Relaxed structures: PdS

In PdS, one Pd atom in 16 (site 2 of 3) was replaced by Fe, Cu or In. All runs used one cell of 32 atoms, in which the atoms and the lattice relaxed.

PdS (P42/m), relaxed in r2SCAN+rVV10:
{"group": "P4_2/m", "cell": {"a": 6.446, "c": 6.615}, "sites": [["Pd", "2d", 0, 0.5, 0.5], ["Pd", "2f", 0.5, 0.5, 0.25], ["Pd", "4j", 0.0313, 0.2423, 0], ["S", "8k", 0.1924, 0.6935, 0.271]]}

PdS (P42/m), relaxed in B3LYP:
{"group": "P4_2/m", "cell": {"a": 6.582, "c": 6.733}, "sites": [["Pd", "2c", 0, 0.5, 0], ["Pd", "2e", 0, 0, 0.25], ["Pd", "4j", 0.2563, 0.5347, 0.5], ["S", "8k", 0.1917, 0.309, 0.2278]]}

Fe substituting for Pd (site 2 of 3) in PdS (P42/m), 1 in 16, spin-polarized, relaxed in r2SCAN (doubtful: the run may have ended in a false, metastable or unconverged electronic or spin state):
{"group": "I-4", "cell": {"a": 9.13, "c": 13.287}, "sites": [["Fe", "2a", 0, 0, 0], ["Pd", "2b", 0, 0, 0.5], ["Pd", "4e", 0, 0, 0.2512], ["Pd", "8g", 0.1048, 0.3609, 0.1251], ["Pd", "8g", 0.1068, 0.3636, 0.6246], ["Pd", "8g", 0.2481, 0.2498, 0.8752], ["S", "8g", 0.0563, 0.7554, 0.0099], ["S", "8g", 0.0569, 0.7486, 0.5102], ["S", "8g", 0.0571, 0.7491, 0.7387], ["S", "8g", 0.0581, 0.7495, 0.2398]]}

Fe substituting for Pd (site 2 of 3) in PdS (P42/m), 1 in 16, spin-polarized, relaxed in PBEsol:
{"group": "I-4", "cell": {"a": 9.02, "c": 13.174}, "sites": [["Fe", "2a", 0, 0, 0], ["Pd", "2b", 0, 0, 0.5], ["Pd", "4e", 0, 0, 0.2507], ["Pd", "8g", 0.1056, 0.3622, 0.1249], ["Pd", "8g", 0.1086, 0.366, 0.6244], ["Pd", "8g", 0.2479, 0.2497, 0.8753], ["S", "8g", 0.0547, 0.7575, 0.0104], ["S", "8g", 0.0554, 0.7487, 0.7381], ["S", "8g", 0.0555, 0.748, 0.5106], ["S", "8g", 0.0568, 0.7491, 0.2396]]}

Fe substituting for Pd (site 2 of 3) in PdS (P42/m), 1 in 16, spin-polarized, relaxed in r2SCAN+rVV10 (doubtful: the run may have ended in a false, metastable or unconverged electronic or spin state):
{"group": "I-4", "cell": {"a": 9.09, "c": 13.242}, "sites": [["Fe", "2a", 0, 0, 0], ["Pd", "2b", 0, 0, 0.5], ["Pd", "4e", 0, 0, 0.2513], ["Pd", "8g", 0.1049, 0.3613, 0.1251], ["Pd", "8g", 0.107, 0.3641, 0.6246], ["Pd", "8g", 0.2481, 0.2498, 0.8753], ["S", "8g", 0.0558, 0.7556, 0.0097], ["S", "8g", 0.0565, 0.7484, 0.5101], ["S", "8g", 0.0567, 0.749, 0.7389], ["S", "8g", 0.0577, 0.7494, 0.24]]}

Cu substituting for Pd (site 2 of 3) in PdS (P42/m), 1 in 16, relaxed in r2SCAN:
{"group": "I-4", "cell": {"a": 9.139, "c": 13.287}, "sites": [["Cu", "2a", 0, 0, 0], ["Pd", "2b", 0, 0, 0.5], ["Pd", "4e", 0, 0, 0.2515], ["Pd", "8g", 0.1042, 0.3627, 0.125], ["Pd", "8g", 0.1059, 0.3627, 0.6246], ["Pd", "8g", 0.2483, 0.2499, 0.8752], ["S", "8g", 0.0567, 0.7522, 0.0103], ["S", "8g", 0.0571, 0.7492, 0.7393], ["S", "8g", 0.0572, 0.7488, 0.5103], ["S", "8g", 0.0579, 0.7496, 0.2395]]}

Cu substituting for Pd (site 2 of 3) in PdS (P42/m), 1 in 16, relaxed in PBEsol:
{"group": "I-4", "cell": {"a": 9.036, "c": 13.178}, "sites": [["Cu", "2a", 0, 0, 0], ["Pd", "2b", 0, 0, 0.5], ["Pd", "4e", 0, 0, 0.2525], ["Pd", "8g", 0.105, 0.3644, 0.125], ["Pd", "8g", 0.1073, 0.365, 0.6246], ["Pd", "8g", 0.248, 0.2499, 0.8752], ["S", "8g", 0.0553, 0.7524, 0.0109], ["S", "8g", 0.0557, 0.7489, 0.7386], ["S", "8g", 0.0558, 0.7484, 0.5108], ["S", "8g", 0.0566, 0.7494, 0.2394]]}

Cu substituting for Pd (site 2 of 3) in PdS (P42/m), 1 in 16, relaxed in r2SCAN+rVV10:
{"group": "I-4", "cell": {"a": 9.098, "c": 13.242}, "sites": [["Cu", "2a", 0, 0, 0], ["Pd", "2b", 0, 0, 0.5], ["Pd", "4e", 0, 0, 0.2517], ["Pd", "8g", 0.1042, 0.3631, 0.125], ["Pd", "8g", 0.106, 0.3633, 0.6246], ["Pd", "8g", 0.2482, 0.2499, 0.8752], ["S", "8g", 0.0562, 0.7525, 0.0102], ["S", "8g", 0.0567, 0.7491, 0.7394], ["S", "8g", 0.0568, 0.7487, 0.5101], ["S", "8g", 0.0575, 0.7495, 0.2398]]}

In substituting for Pd (site 2 of 3) in PdS (P42/m), 1 in 16, relaxed in r2SCAN:
32
Lattice="-6.5313 6.5577 0 -6.5566 -6.5829 0 6.544 0.0126 6.6144" pbc="T T T"
Pd -6.505 -3.258 0.001
Pd -9.537 -1.745 0.004
Pd -3.102 -1.735 0.004
Pd -9.998 1.706 0.004
Pd -3.563 1.716 0.004
Pd -6.595 3.229 0.001
In -0.006 -0.002 1.181
S -5.196 -4.425 1.531
S -1.372 -2.162 1.531
S -7.768 -2.04 1.528
S -5.332 2.011 1.528
Pd -6.55 -0.015 1.671
S -4.534 -1.237 1.82
S -8.566 1.208 1.82
S -2.133 1.331 1.784
S -4.411 5.222 1.784
Pd -1.728 -3.573 3.342
Pd -4.841 -3.014 3.342
Pd -3.284 0.016 3.327
Pd -1.684 3.062 3.311
Pd -4.86 3.491 3.311
Pd -3.259 6.538 3.327
S 1.996 -1.258 4.827
S -2.008 1.254 4.827
S -2.065 -5.333 4.877
S -4.504 -1.254 4.877
Pd -6.55 -0.015 5.018
Pd -0.006 -0.002 4.965
S -1.242 -2.041 5.079
S -5.268 2.025 5.104
S 1.23 2.037 5.079
S -1.275 4.528 5.104

In substituting for Pd (site 2 of 3) in PdS (P42/m), 1 in 16, relaxed in PBEsol:
32
Lattice="-6.4578 6.4829 0 -6.4838 -6.5089 0 6.4708 0.013 6.5642" pbc="T T T"
Pd -6.43 -3.223 0.001
Pd -9.451 -1.736 0.005
Pd -3.093 -1.724 0.002
Pd -9.861 1.694 0.002
Pd -3.503 1.706 0.005
Pd -6.524 3.193 0.001
In -0.006 -0.002 1.145
S -5.118 -4.376 1.513
S -1.377 -2.137 1.513
S -7.689 -2.012 1.51
S -5.264 1.982 1.51
Pd -6.477 -0.015 1.66
S -4.489 -1.234 1.814
S -8.465 1.204 1.814
S -2.107 1.332 1.782
S -4.363 5.147 1.782
Pd -1.718 -3.512 3.32
Pd -4.778 -3.001 3.32
Pd -3.245 0.016 3.302
Pd -1.67 3.052 3.288
Pd -4.799 3.427 3.288
Pd -3.225 6.463 3.302
S -2.038 -5.264 4.832
S 1.963 -1.254 4.782
S -4.457 -1.249 4.832
S -1.975 1.25 4.782
Pd -0.006 -0.002 4.937
S -1.237 -2.012 5.049
Pd -6.477 -0.015 4.964
S 1.225 2.008 5.049
S -5.199 1.991 5.073
S -1.27 4.488 5.073

In substituting for Pd (site 2 of 3) in PdS (P42/m), 1 in 16, relaxed in r2SCAN+rVV10:
32
Lattice="-6.4996 6.5267 0 -6.5262 -6.5533 0 6.5129 0.0133 6.5956" pbc="T T T"
Pd -6.475 -3.246 0.001
Pd -9.497 -1.742 0.005
Pd -3.091 -1.729 0.004
Pd -9.946 1.699 0.004
Pd -3.541 1.711 0.005
Pd -6.563 3.215 0.001
In -0.006 -0.002 1.162
S -5.17 -4.411 1.531
S -1.368 -2.146 1.531
S -7.734 -2.03 1.527
S -5.304 2 1.527
Pd -6.519 -0.015 1.667
S -4.514 -1.236 1.813
S -8.524 1.205 1.813
S -2.117 1.326 1.778
S -4.395 5.196 1.778
Pd -1.722 -3.552 3.334
Pd -4.816 -3.006 3.334
Pd -3.267 0.014 3.317
Pd -1.677 3.051 3.302
Pd -4.835 3.471 3.302
Pd -3.245 6.509 3.317
S 1.985 -1.255 4.816
S -1.996 1.251 4.816
S -2.054 -5.305 4.864
S -4.484 -1.252 4.864
Pd -6.519 -0.015 4.994
Pd -0.006 -0.002 4.955
S -1.239 -2.03 5.064
S -5.24 2.012 5.086
S 1.227 2.026 5.064
S -1.271 4.511 5.086
